Relaxed structures: HfSiO4

Films of HfSiO4 with (100) faces were cut to different thicknesses. Each has the bulk's composition, and bare surfaces. Indices refer to the conventional cell of the ordered crystal (P-421m). The in-plane lattice was held at the bulk's, and all atoms relaxed.

HfSiO4 (P-421m), relaxed in r2SCAN (VASP):
{"group": "P-42_1m", "cell": {"a": 4.486, "c": 5.957}, "sites": [["Hf", "2c", 0, 0.5, 0.6343], ["O", "4e", 0.1815, 0.6815, 0.3397], ["O", "4e", 0.2039, 0.7039, 0.8992], ["Si", "2c", 0, 0.5, 0.1124]]}

HfSiO4 (P-421m), relaxed in PBEsol (GPAW):
{"group": "P-42_1m", "cell": {"a": 4.509, "c": 5.988}, "sites": [["Hf", "2c", 0, 0.5, 0.6334], ["O", "4e", 0.1814, 0.6814, 0.3394], ["O", "4e", 0.2042, 0.7042, 0.8987], ["Si", "2c", 0, 0.5, 0.1116]]}

The (100) surface of HfSiO4 (P-421m), 4.5 Å film, relaxed in r2SCAN (VASP):
12
Lattice="4.4863 0 0 0 5.957 0 0 0 17.0771" pbc="T T F"
O 3.762 0.265 6.397
O 3.618 3.038 6.725
Si 4.115 1.596 7.23
O 1.21 1.718 7.558
Hf 3.885 4.707 7.661
O 1.355 4.838 8.278
O 3.598 1.119 8.799
Hf 1.642 1.25 9.416
O 3.453 4.239 9.519
Si 1.872 4.361 9.847
O 1.375 2.919 10.352
O 1.519 5.692 10.68

The (100) surface of HfSiO4 (P-421m), 4.5 Å film, relaxed in PBEsol (GPAW):
12
Lattice="4.5094 0 0 0 5.9883 0 0 0 17.0771" pbc="T T F"
O 3.772 0.275 6.37
O 3.631 3.078 6.726
Si 4.134 1.614 7.217
O 1.227 1.734 7.533
Hf 3.9 4.76 7.676
O 1.374 4.896 8.277
O 3.629 1.092 8.801
Hf 1.645 1.228 9.401
O 3.482 4.254 9.544
Si 1.879 4.374 9.86
O 1.376 2.91 10.351
O 1.517 5.714 10.707

The (100) surface of HfSiO4 (P-421m), 6.7 Å film, relaxed in r2SCAN (VASP):
18
Lattice="4.4863 0 0 0 5.957 0 0 0 19.3218" pbc="T T F"
O 3.905 2.463 6.293
O 0.141 5.712 6.343
Si 4.409 1.159 7.153
Hf 0.044 4.004 7.392
O 1.098 2.074 7.97
O 3.483 0.638 8.397
O 1.332 5.098 8.577
O 3.24 3.383 8.83
Hf 2.243 1.496 9.661
Si 2.243 4.375 9.661
O 1.246 3.383 10.492
O 3.154 5.098 10.745
O 1.004 0.638 10.925
O 3.388 2.074 11.352
Hf 4.443 4.004 11.93
Si 0.077 1.159 12.169
O 0.582 2.463 13.029
O 4.346 5.712 12.979

The (100) surface of HfSiO4 (P-421m), 6.7 Å film, relaxed in PBEsol (GPAW):
18
Lattice="4.5094 0 0 0 5.9883 0 0 0 19.3218" pbc="T T F"
O 3.927 2.477 6.272
O 0.144 5.734 6.32
Si 4.439 1.161 7.143
Hf 0.043 4.023 7.389
O 1.111 2.102 7.963
O 3.509 0.626 8.401
O 1.342 5.142 8.561
O 3.26 3.388 8.833
Hf 2.255 1.508 9.661
Si 2.255 4.406 9.661
O 1.25 3.388 10.488
O 3.167 5.142 10.761
O 1.001 0.626 10.921
O 3.398 2.102 11.359
Hf 4.466 4.023 11.932
Si 0.071 1.161 12.179
O 0.582 2.477 13.05
O 4.366 5.734 13.002

The (100) surface of HfSiO4 (P-421m), 9.0 Å film, relaxed in r2SCAN (VASP):
24
Lattice="4.4863 0 0 0 5.957 0 0 0 21.5664" pbc="T T F"
O 4.191 5.798 6.728
O 3.321 2.48 6.753
Si 3.918 1.192 7.538
Hf 4.318 4.023 7.616
O 1.673 4.519 8.205
O 0.662 2.056 8.261
O 2.952 0.69 8.812
O 3.67 4.189 9.488
Si 2.229 5.162 9.663
Hf 1.86 2.017 9.955
O 1.005 0.244 10.249
O 1.604 3.881 10.703
O 3.848 2.076 10.863
O 3.248 5.713 11.317
Hf 4.103 3.94 11.611
Si 4.473 0.795 11.904
O 1.427 1.768 12.079
O 0.709 5.267 12.755
O 2.905 3.901 13.305
O 3.916 1.438 13.361
Hf 2.075 1.934 13.95
Si 1.675 4.765 14.028
O 1.948 0.159 14.838
O 1.078 3.477 14.814

The (100) surface of HfSiO4 (P-421m), 9.0 Å film, relaxed in PBEsol (GPAW):
24
Lattice="4.5094 0 0 0 5.9883 0 0 0 21.5664" pbc="T T F"
O 4.236 5.727 6.728
O 3.281 2.43 6.764
Si 3.909 1.114 7.514
Hf 4.322 3.954 7.666
O 0.662 1.995 8.184
O 1.695 4.358 8.341
O 2.927 0.63 8.796
O 3.729 4.181 9.55
Si 2.28 5.193 9.76
Hf 1.854 2.106 9.874
O 1.02 0.277 10.254
O 3.906 2.07 10.737
O 1.652 3.919 10.829
O 3.275 5.711 11.313
Hf 4.109 3.882 11.692
Si 0.025 0.795 11.806
O 1.474 1.808 12.016
O 0.672 5.358 12.771
O 3.95 1.631 13.225
O 2.916 3.993 13.383
Hf 2.068 2.034 13.901
Si 1.654 4.874 14.052
O 1.981 0.261 14.838
O 1.026 3.558 14.803
